Relaxed structures: WMoP2As2

Biaxial strain was applied to WMoP2As2 in the (010) plane. Positive strain is tensile. Indices refer to the conventional cell of the ordered crystal (Cm). The atoms and the rest of the lattice relaxed, so that the only stress is the imposed one.

WMoP2As2 (Cm), relaxed in r2SCAN (VASP):
{"group": "Cm", "cell": {"a": 11.502, "b": 3.215, "c": 5.146, "beta": 90.05}, "sites": [["As", "2a", 0.2008, 0, 0.2006], ["As", "2a", 0.2987, 0.5, 0.6998], ["Mo", "2a", 0.4115, 0, 0.0067], ["P", "2a", 0.0654, 0, 0.8741], ["P", "2a", 0.4353, 0.5, 0.3764], ["W", "2a", 0.0882, 0.5, 0.5083]]}

WMoP2As2 (Cm), relaxed in PBEsol (VASP):
{"group": "Cm", "cell": {"a": 11.452, "b": 3.182, "c": 5.113, "beta": 90.03}, "sites": [["As", "2a", 0.2034, 0, 0.2016], ["As", "2a", 0.2965, 0.5, 0.7017], ["Mo", "2a", 0.4118, 0, 0.0061], ["P", "2a", 0.0658, 0, 0.8743], ["P", "2a", 0.4345, 0.5, 0.3751], ["W", "2a", 0.0879, 0.5, 0.5072]]}

WMoP2As2 (Cm), +0.75% biaxial strain in the (010) plane, relaxed in r2SCAN (VASP):
{"group": "Cm", "cell": {"a": 11.588, "b": 3.2, "c": 5.184, "beta": 90.05}, "sites": [["As", "2a", 0.2001, 0, 0.2], ["As", "2a", 0.2993, 0.5, 0.6991], ["Mo", "2a", 0.4113, 0, 0.0069], ["P", "2a", 0.0651, 0, 0.8745], ["P", "2a", 0.4358, 0.5, 0.3769], ["W", "2a", 0.0884, 0.5, 0.5086]]}

WMoP2As2 (Cm), +0.75% biaxial strain in the (010) plane, relaxed in PBEsol (VASP):
{"group": "Cm", "cell": {"a": 11.537, "b": 3.166, "c": 5.152, "beta": 90.03}, "sites": [["As", "2a", 0.2028, 0, 0.2008], ["As", "2a", 0.2971, 0.5, 0.7007], ["Mo", "2a", 0.4115, 0, 0.0064], ["P", "2a", 0.0654, 0, 0.8747], ["P", "2a", 0.4349, 0.5, 0.3756], ["W", "2a", 0.0882, 0.5, 0.5077]]}

WMoP2As2 (Cm), +1.5% biaxial strain in the (010) plane, relaxed in r2SCAN (VASP):
{"group": "Cm", "cell": {"a": 11.674, "b": 3.185, "c": 5.223, "beta": 90.05}, "sites": [["As", "2a", 0.1994, 0, 0.1994], ["As", "2a", 0.2999, 0.5, 0.6984], ["Mo", "2a", 0.4112, 0, 0.0071], ["P", "2a", 0.0647, 0, 0.8748], ["P", "2a", 0.4362, 0.5, 0.3774], ["W", "2a", 0.0886, 0.5, 0.509]]}

WMoP2As2 (Cm), +1.5% biaxial strain in the (010) plane, relaxed in PBEsol (VASP):
{"group": "Cm", "cell": {"a": 11.623, "b": 3.151, "c": 5.19, "beta": 90.03}, "sites": [["As", "2a", 0.2022, 0, 0.2001], ["As", "2a", 0.2976, 0.5, 0.6999], ["Mo", "2a", 0.4112, 0, 0.0068], ["P", "2a", 0.065, 0, 0.875], ["P", "2a", 0.4354, 0.5, 0.3761], ["W", "2a", 0.0885, 0.5, 0.5082]]}

WMoP2As2 (Cm), +2.25% biaxial strain in the (010) plane, relaxed in r2SCAN (VASP):
{"group": "Cm", "cell": {"a": 11.761, "b": 3.172, "c": 5.261, "beta": 90.05}, "sites": [["As", "2a", 0.1987, 0, 0.199], ["As", "2a", 0.3006, 0.5, 0.6978], ["Mo", "2a", 0.4111, 0, 0.0072], ["P", "2a", 0.0643, 0, 0.875], ["P", "2a", 0.4367, 0.5, 0.3778], ["W", "2a", 0.0887, 0.5, 0.5093]]}

WMoP2As2 (Cm), +2.25% biaxial strain in the (010) plane, relaxed in PBEsol (VASP):
{"group": "Cm", "cell": {"a": 11.709, "b": 3.136, "c": 5.228, "beta": 90.03}, "sites": [["As", "2a", 0.2016, 0, 0.1994], ["As", "2a", 0.2982, 0.5, 0.6992], ["Mo", "2a", 0.411, 0, 0.0071], ["P", "2a", 0.0646, 0, 0.8753], ["P", "2a", 0.4359, 0.5, 0.3765], ["W", "2a", 0.0887, 0.5, 0.5086]]}

WMoP2As2 (Cm), +2.25% biaxial strain in the (010) plane, other dimensions held, relaxed in r2SCAN (VASP):
{"group": "Cm", "cell": {"a": 11.761, "b": 3.215, "c": 5.261, "beta": 90.05}, "sites": [["As", "2a", 0.1983, 0, 0.1997], ["As", "2a", 0.3008, 0.5, 0.6984], ["Mo", "2a", 0.4113, 0, 0.007], ["P", "2a", 0.0641, 0, 0.8743], ["P", "2a", 0.4369, 0.5, 0.3775], ["W", "2a", 0.0884, 0.5, 0.5091]]}

WMoP2As2 (Cm), +2.25% biaxial strain in the (010) plane, other dimensions held, relaxed in PBEsol (VASP):
{"group": "Cm", "cell": {"a": 11.709, "b": 3.182, "c": 5.228, "beta": 90.03}, "sites": [["As", "2a", 0.2012, 0, 0.2002], ["As", "2a", 0.2985, 0.5, 0.6999], ["Mo", "2a", 0.4114, 0, 0.007], ["P", "2a", 0.0644, 0, 0.8744], ["P", "2a", 0.4362, 0.5, 0.3759], ["W", "2a", 0.0884, 0.5, 0.5086]]}
